Relaxed structures: Au2AgIn2Sn

One point defect at a time was put into Au2AgIn2Sn: In-on-Ag antisite; Sn-on-Ag antisite. The perfect cell has 24 atoms. Its lattice was held, and the atoms relaxed.

Au2AgIn2Sn (P-4m2), relaxed in PBEsol:
{"group": "P-4m2", "cell": {"a": 4.62, "c": 6.366}, "sites": [["Ag", "1d", 0, 0, 0.5], ["Au", "2g", 0, 0.5, 0.25], ["In", "1b", 0.5, 0.5, 0], ["In", "1c", 0.5, 0.5, 0.5], ["Sn", "1a", 0, 0, 0]]}

Au2AgIn2Sn (P-4m2), relaxed in r2SCAN+SOC:
{"group": "P-4m2", "cell": {"a": 4.633, "c": 6.418}, "sites": [["Ag", "1d", 0, 0, 0.5], ["Au", "2g", 0, 0.5, 0.2479], ["In", "1b", 0.5, 0.5, 0], ["In", "1c", 0.5, 0.5, 0.5], ["Sn", "1a", 0, 0, 0]]}

A neutral In-on-Ag antisite in Au2AgIn2Sn (P-4m2), 24-atom cell, relaxed in r2SCAN:
{"group": "I-4m2", "cell": {"a": 9.285, "c": 12.882}, "sites": [["Ag", "2b", 0, 0, 0.5], ["Ag", "4f", 0, 0.5, 0.0078], ["Au", "8i", 0, 0.2434, 0.1269], ["Au", "8i", 0, 0.2563, 0.6241], ["In", "2a", 0, 0, 0], ["In", "8g", 0.2462, 0.2462, 0.5], ["In", "8h", 0.2492, 0.2508, 0.75], ["Sn", "2c", 0, 0.5, 0.25], ["Sn", "2d", 0, 0.5, 0.75], ["Sn", "4e", 0, 0, 0.2617]]}

A neutral In-on-Ag antisite in Au2AgIn2Sn (P-4m2), 24-atom cell, relaxed in PBEsol:
{"group": "I-4m2", "cell": {"a": 9.239, "c": 12.732}, "sites": [["Ag", "2b", 0, 0, 0.5], ["Ag", "4f", 0, 0.5, 0.007], ["Au", "8i", 0, 0.2445, 0.1263], ["Au", "8i", 0, 0.2561, 0.6238], ["In", "2a", 0, 0, 0], ["In", "8g", 0.2459, 0.2459, 0.5], ["In", "8h", 0.2492, 0.2508, 0.75], ["Sn", "2c", 0, 0.5, 0.25], ["Sn", "2d", 0, 0.5, 0.75], ["Sn", "4e", 0, 0, 0.2615]]}

A neutral In-on-Ag antisite in Au2AgIn2Sn (P-4m2), 24-atom cell, relaxed in r2SCAN+SOC:
{"group": "I-4m2", "cell": {"a": 9.265, "c": 12.835}, "sites": [["Ag", "2b", 0, 0, 0.5], ["Ag", "4f", 0, 0.5, 0.0078], ["Au", "8i", 0, 0.2432, 0.1273], ["Au", "8i", 0, 0.2562, 0.6245], ["In", "2a", 0, 0, 0], ["In", "8g", 0.2462, 0.2462, 0.5], ["In", "8h", 0.2492, 0.2508, 0.75], ["Sn", "2c", 0, 0.5, 0.25], ["Sn", "2d", 0, 0.5, 0.75], ["Sn", "4e", 0, 0, 0.2617]]}

A neutral Sn-on-Ag antisite in Au2AgIn2Sn (P-4m2), 24-atom cell, relaxed in r2SCAN:
{"group": "I-4m2", "cell": {"a": 9.285, "c": 12.882}, "sites": [["Ag", "2b", 0, 0, 0.5], ["Ag", "4f", 0, 0.5, 0.0097], ["Au", "8i", 0, 0.2421, 0.1276], ["Au", "8i", 0, 0.2586, 0.6238], ["In", "8g", 0.2447, 0.2447, 0.5], ["In", "8h", 0.2486, 0.2514, 0.75], ["Sn", "2a", 0, 0, 0], ["Sn", "2c", 0, 0.5, 0.25], ["Sn", "2d", 0, 0.5, 0.75], ["Sn", "4e", 0, 0, 0.2644]]}

A neutral Sn-on-Ag antisite in Au2AgIn2Sn (P-4m2), 24-atom cell, relaxed in PBEsol:
{"group": "I-4m2", "cell": {"a": 9.239, "c": 12.732}, "sites": [["Ag", "2b", 0, 0, 0.5], ["Ag", "4f", 0, 0.5, 0.0086], ["Au", "8i", 0, 0.2432, 0.1268], ["Au", "8i", 0, 0.258, 0.6237], ["In", "8g", 0.2444, 0.2444, 0.5], ["In", "8h", 0.2489, 0.2511, 0.75], ["Sn", "2a", 0, 0, 0], ["Sn", "2c", 0, 0.5, 0.25], ["Sn", "2d", 0, 0.5, 0.75], ["Sn", "4e", 0, 0, 0.264]]}

A neutral Sn-on-Ag antisite in Au2AgIn2Sn (P-4m2), 24-atom cell, relaxed in r2SCAN+SOC:
{"group": "I-4m2", "cell": {"a": 9.265, "c": 12.835}, "sites": [["Ag", "2b", 0, 0, 0.5], ["Ag", "4f", 0, 0.5, 0.01], ["Au", "8i", 0, 0.2417, 0.1279], ["Au", "8i", 0, 0.2585, 0.6242], ["In", "8g", 0.2445, 0.2445, 0.5], ["In", "8h", 0.2486, 0.2514, 0.75], ["Sn", "2a", 0, 0, 0], ["Sn", "2c", 0, 0.5, 0.25], ["Sn", "2d", 0, 0.5, 0.75], ["Sn", "4e", 0, 0, 0.2646]]}
